Relaxed structures: GeC

Biaxial strain was applied to GeC in the (0001) plane. Positive strain is tensile. The atoms and the rest of the lattice relaxed, so that the only stress is the imposed one.

GeC (R-3m), relaxed in r2SCAN (VASP):
{"group": "R-3m", "cell": {"a": 3.228, "c": 16.398}, "sites": [["C", "6c", 0, 0, 0.048], ["Ge", "6c", 0, 0, 0.4252]]}

GeC (R-3m), relaxed in PBEsol+D3(BJ) (GPAW):
{"group": "R-3m", "cell": {"a": 3.21, "c": 16.3}, "sites": [["C", "6c", 0, 0, 0.0476], ["Ge", "6c", 0, 0, 0.4253]]}

GeC (R-3m), relaxed in SCAN+rVV10 (VASP):
{"group": "R-3m", "cell": {"a": 3.222, "c": 16.325}, "sites": [["C", "6c", 0, 0, 0.0481], ["Ge", "6c", 0, 0, 0.4253]]}

GeC (R-3m), -0.5% biaxial strain in the (0001) plane, relaxed in r2SCAN (VASP):
{"group": "R-3m", "cell": {"a": 3.212, "c": 16.411}, "sites": [["C", "6c", 0, 0, 0.0479], ["Ge", "6c", 0, 0, 0.4252]]}

GeC (R-3m), -0.5% biaxial strain in the (0001) plane, relaxed in PBEsol (VASP):
{"group": "R-3m", "cell": {"a": 3.203, "c": 16.381}, "sites": [["C", "6c", 0, 0, 0.0476], ["Ge", "6c", 0, 0, 0.4252]]}

GeC (R-3m), -0.5% biaxial strain in the (0001) plane, relaxed in PBEsol+D3(BJ) (GPAW):
{"group": "R-3m", "cell": {"a": 3.194, "c": 16.317}, "sites": [["C", "6c", 0, 0, 0.0475], ["Ge", "6c", 0, 0, 0.4254]]}

GeC (R-3m), -0.5% biaxial strain in the (0001) plane, relaxed in SCAN+rVV10 (VASP):
{"group": "R-3m", "cell": {"a": 3.206, "c": 16.341}, "sites": [["C", "6c", 0, 0, 0.048], ["Ge", "6c", 0, 0, 0.4254]]}

GeC (R-3m), -1% biaxial strain in the (0001) plane, relaxed in r2SCAN (VASP):
{"group": "R-3m", "cell": {"a": 3.196, "c": 16.424}, "sites": [["C", "6c", 0, 0, 0.0479], ["Ge", "6c", 0, 0, 0.4253]]}

GeC (R-3m), -1% biaxial strain in the (0001) plane, relaxed in PBEsol (VASP):
{"group": "R-3m", "cell": {"a": 3.187, "c": 16.395}, "sites": [["C", "6c", 0, 0, 0.0476], ["Ge", "6c", 0, 0, 0.4253]]}

GeC (R-3m), -1% biaxial strain in the (0001) plane, relaxed in PBEsol+D3(BJ) (GPAW):
{"group": "R-3m", "cell": {"a": 3.178, "c": 16.334}, "sites": [["C", "6c", 0, 0, 0.0474], ["Ge", "6c", 0, 0, 0.4255]]}

GeC (R-3m), -1% biaxial strain in the (0001) plane, relaxed in SCAN+rVV10 (VASP):
{"group": "R-3m", "cell": {"a": 3.189, "c": 16.356}, "sites": [["C", "6c", 0, 0, 0.0479], ["Ge", "6c", 0, 0, 0.4254]]}

GeC (R-3m), -1.5% biaxial strain in the (0001) plane, relaxed in r2SCAN (VASP):
{"group": "R-3m", "cell": {"a": 3.18, "c": 16.437}, "sites": [["C", "6c", 0, 0, 0.0478], ["Ge", "6c", 0, 0, 0.4254]]}

GeC (R-3m), -1.5% biaxial strain in the (0001) plane, relaxed in PBEsol (VASP):
{"group": "R-3m", "cell": {"a": 3.171, "c": 16.41}, "sites": [["C", "6c", 0, 0, 0.0475], ["Ge", "6c", 0, 0, 0.4254]]}

GeC (R-3m), -1.5% biaxial strain in the (0001) plane, relaxed in PBEsol+D3(BJ) (GPAW):
{"group": "R-3m", "cell": {"a": 3.162, "c": 16.351}, "sites": [["C", "6c", 0, 0, 0.0473], ["Ge", "6c", 0, 0, 0.4256]]}

GeC (R-3m), -1.5% biaxial strain in the (0001) plane, relaxed in SCAN+rVV10 (VASP):
{"group": "R-3m", "cell": {"a": 3.173, "c": 16.373}, "sites": [["C", "6c", 0, 0, 0.0479], ["Ge", "6c", 0, 0, 0.4255]]}

GeC (R-3m), -1.5% biaxial strain in the (0001) plane, other dimensions held, relaxed in r2SCAN (VASP):
{"group": "R-3m", "cell": {"a": 3.18, "c": 16.399}, "sites": [["C", "6c", 0, 0, 0.0479], ["Ge", "6c", 0, 0, 0.4254]]}

GeC (R-3m), -1.5% biaxial strain in the (0001) plane, other dimensions held, relaxed in PBEsol (VASP):
{"group": "R-3m", "cell": {"a": 3.171, "c": 16.367}, "sites": [["C", "6c", 0, 0, 0.0476], ["Ge", "6c", 0, 0, 0.4254]]}

GeC (R-3m), -1.5% biaxial strain in the (0001) plane, other dimensions held, relaxed in PBEsol+D3(BJ) (GPAW):
{"group": "R-3m", "cell": {"a": 3.162, "c": 16.3}, "sites": [["C", "6c", 0, 0, 0.0474], ["Ge", "6c", 0, 0, 0.4256]]}

GeC (R-3m), -1.5% biaxial strain in the (0001) plane, other dimensions held, relaxed in SCAN+rVV10 (VASP):
{"group": "R-3m", "cell": {"a": 3.173, "c": 16.325}, "sites": [["C", "6c", 0, 0, 0.0479], ["Ge", "6c", 0, 0, 0.4256]]}
